Relaxed structures: Hf5TiC6

One point defect at a time was put into Hf5TiC6: C vacancy (site 3 of 4); Hf vacancy (site 3 of 3). The perfect cell has 48 atoms. Its lattice was held, and the atoms relaxed.

Hf5TiC6 (P4/mmm), relaxed in r2SCAN:
{"group": "P4/mmm", "cell": {"a": 3.255, "c": 13.752}, "sites": [["C", "1b", 0, 0, 0.5], ["C", "1c", 0.5, 0.5, 0], ["C", "2g", 0, 0, 0.1688], ["C", "2h", 0.5, 0.5, 0.3394], ["Hf", "1a", 0, 0, 0], ["Hf", "2g", 0, 0, 0.3385], ["Hf", "2h", 0.5, 0.5, 0.1692], ["Ti", "1d", 0.5, 0.5, 0.5]]}

Hf5TiC6 (P4/mmm), relaxed in PBEsol:
{"group": "P4/mmm", "cell": {"a": 3.231, "c": 13.655}, "sites": [["C", "1b", 0, 0, 0.5], ["C", "1c", 0.5, 0.5, 0], ["C", "2g", 0, 0, 0.1687], ["C", "2h", 0.5, 0.5, 0.3395], ["Hf", "1a", 0, 0, 0], ["Hf", "2g", 0, 0, 0.3382], ["Hf", "2h", 0.5, 0.5, 0.1692], ["Ti", "1d", 0.5, 0.5, 0.5]]}

Hf5TiC6 (P4/mmm), relaxed in r2SCAN+rVV10:
{"group": "P4/mmm", "cell": {"a": 3.249, "c": 13.723}, "sites": [["C", "1b", 0, 0, 0.5], ["C", "1c", 0.5, 0.5, 0], ["C", "2g", 0, 0, 0.1687], ["C", "2h", 0.5, 0.5, 0.3394], ["Hf", "1a", 0, 0, 0], ["Hf", "2g", 0, 0, 0.3384], ["Hf", "2h", 0.5, 0.5, 0.1692], ["Ti", "1d", 0.5, 0.5, 0.5]]}

A neutral C vacancy (site 3 of 4) in Hf5TiC6 (P4/mmm), 48-atom cell, relaxed in r2SCAN:
{"group": "I4/mmm", "cell": {"a": 6.511, "c": 27.504}, "sites": [["C", "2b", 0, 0, 0.5], ["C", "4c", 0, 0.5, 0], ["C", "4e", 0, 0, 0.1637], ["C", "4e", 0, 0, 0.3348], ["C", "8f", 0.25, 0.25, 0.25], ["C", "8g", 0, 0.5, 0.1656], ["C", "16m", 0.2491, 0.2491, 0.0795], ["Hf", "4d", 0, 0.5, 0.25], ["Hf", "4e", 0, 0, 0.0824], ["Hf", "4e", 0, 0, 0.2498], ["Hf", "4e", 0, 0, 0.4171], ["Hf", "8g", 0, 0.5, 0.0802], ["Hf", "16m", 0.2498, 0.2498, 0.3343], ["Ti", "8h", 0.2353, 0.2353, 0.5]]}

A neutral C vacancy (site 3 of 4) in Hf5TiC6 (P4/mmm), 48-atom cell, relaxed in PBEsol:
{"group": "I4/mmm", "cell": {"a": 6.463, "c": 27.309}, "sites": [["C", "2b", 0, 0, 0.5], ["C", "4c", 0, 0.5, 0], ["C", "4e", 0, 0, 0.1637], ["C", "4e", 0, 0, 0.3347], ["C", "8f", 0.25, 0.25, 0.25], ["C", "8g", 0, 0.5, 0.1656], ["C", "16m", 0.2492, 0.2492, 0.0795], ["Hf", "4d", 0, 0.5, 0.25], ["Hf", "4e", 0, 0, 0.0821], ["Hf", "4e", 0, 0, 0.2498], ["Hf", "4e", 0, 0, 0.4171], ["Hf", "8g", 0, 0.5, 0.0804], ["Hf", "16m", 0.2498, 0.2498, 0.3343], ["Ti", "8h", 0.2354, 0.2354, 0.5]]}

A neutral C vacancy (site 3 of 4) in Hf5TiC6 (P4/mmm), 48-atom cell, relaxed in r2SCAN+rVV10:
{"group": "I4/mmm", "cell": {"a": 6.497, "c": 27.446}, "sites": [["C", "2b", 0, 0, 0.5], ["C", "4c", 0, 0.5, 0], ["C", "4e", 0, 0, 0.1637], ["C", "4e", 0, 0, 0.3348], ["C", "8f", 0.25, 0.25, 0.25], ["C", "8g", 0, 0.5, 0.1656], ["C", "16m", 0.2491, 0.2491, 0.0795], ["Hf", "4d", 0, 0.5, 0.25], ["Hf", "4e", 0, 0, 0.0823], ["Hf", "4e", 0, 0, 0.2498], ["Hf", "4e", 0, 0, 0.4171], ["Hf", "8g", 0, 0.5, 0.0803], ["Hf", "16m", 0.2498, 0.2498, 0.3343], ["Ti", "8h", 0.2356, 0.2356, 0.5]]}

A neutral Hf vacancy (site 3 of 3) in Hf5TiC6 (P4/mmm), 48-atom cell, relaxed in r2SCAN:
{"group": "I4mm", "cell": {"a": 6.511, "c": 27.504}, "sites": [["C", "2a", 0, 0, 0.0812], ["C", "2a", 0, 0, 0.25], ["C", "2a", 0, 0, 0.4148], ["C", "2a", 0, 0, 0.5842], ["C", "2a", 0, 0, 0.7501], ["C", "2a", 0, 0, 0.9157], ["C", "4b", 0, 0.5, 0.0854], ["C", "4b", 0, 0.5, 0.2496], ["C", "4b", 0, 0.5, 0.4157], ["C", "8c", 0.2408, 0.2408, 0.6703], ["C", "8c", 0.2495, 0.2495, 0.5], ["C", "8c", 0.2498, 0.2498, 0.3303], ["Hf", "2a", 0, 0, 0.3311], ["Hf", "2a", 0, 0, 0.5012], ["Hf", "2a", 0, 0, 0.6695], ["Hf", "2a", 0, 0, 0.8296], ["Hf", "2a", 0, 0, 0.9997], ["Hf", "4b", 0, 0.5, 0.0002], ["Hf", "4b", 0, 0.5, 0.1695], ["Hf", "4b", 0, 0.5, 0.3304], ["Hf", "8c", 0.2469, 0.2469, 0.0859], ["Hf", "8c", 0.2499, 0.2499, 0.9154], ["Ti", "8c", 0.2459, 0.2459, 0.2486]]}

A neutral Hf vacancy (site 3 of 3) in Hf5TiC6 (P4/mmm), 48-atom cell, relaxed in PBEsol:
{"group": "I4mm", "cell": {"a": 6.463, "c": 27.309}, "sites": [["C", "2a", 0, 0, 0.0817], ["C", "2a", 0, 0, 0.2494], ["C", "2a", 0, 0, 0.4148], ["C", "2a", 0, 0, 0.5843], ["C", "2a", 0, 0, 0.7501], ["C", "2a", 0, 0, 0.9157], ["C", "4b", 0, 0.5, 0.0853], ["C", "4b", 0, 0.5, 0.2496], ["C", "4b", 0, 0.5, 0.4157], ["C", "8c", 0.2421, 0.2421, 0.6703], ["C", "8c", 0.2496, 0.2496, 0.5], ["C", "8c", 0.2497, 0.2497, 0.3302], ["Hf", "2a", 0, 0, 0.3309], ["Hf", "2a", 0, 0, 0.501], ["Hf", "2a", 0, 0, 0.6693], ["Hf", "2a", 0, 0, 0.83], ["Hf", "2a", 0, 0, 0.9997], ["Hf", "4b", 0, 0.5, 0.0002], ["Hf", "4b", 0, 0.5, 0.1694], ["Hf", "4b", 0, 0.5, 0.3306], ["Hf", "8c", 0.2472, 0.2472, 0.0858], ["Hf", "8c", 0.25, 0.25, 0.9154], ["Ti", "8c", 0.2468, 0.2468, 0.2488]]}

A neutral Hf vacancy (site 3 of 3) in Hf5TiC6 (P4/mmm), 48-atom cell, relaxed in r2SCAN+rVV10:
{"group": "I4mm", "cell": {"a": 6.497, "c": 27.446}, "sites": [["C", "2a", 0, 0, 0.0814], ["C", "2a", 0, 0, 0.2498], ["C", "2a", 0, 0, 0.4148], ["C", "2a", 0, 0, 0.5842], ["C", "2a", 0, 0, 0.7501], ["C", "2a", 0, 0, 0.9157], ["C", "4b", 0, 0.5, 0.0854], ["C", "4b", 0, 0.5, 0.2496], ["C", "4b", 0, 0.5, 0.4157], ["C", "8c", 0.2412, 0.2412, 0.6703], ["C", "8c", 0.2496, 0.2496, 0.5], ["C", "8c", 0.2498, 0.2498, 0.3303], ["Hf", "2a", 0, 0, 0.3311], ["Hf", "2a", 0, 0, 0.5012], ["Hf", "2a", 0, 0, 0.6694], ["Hf", "2a", 0, 0, 0.8297], ["Hf", "2a", 0, 0, 0.9997], ["Hf", "4b", 0, 0.5, 0.0002], ["Hf", "4b", 0, 0.5, 0.1695], ["Hf", "4b", 0, 0.5, 0.3305], ["Hf", "8c", 0.2469, 0.2469, 0.0859], ["Hf", "8c", 0.2499, 0.2499, 0.9154], ["Ti", "8c", 0.2461, 0.2461, 0.2486]]}
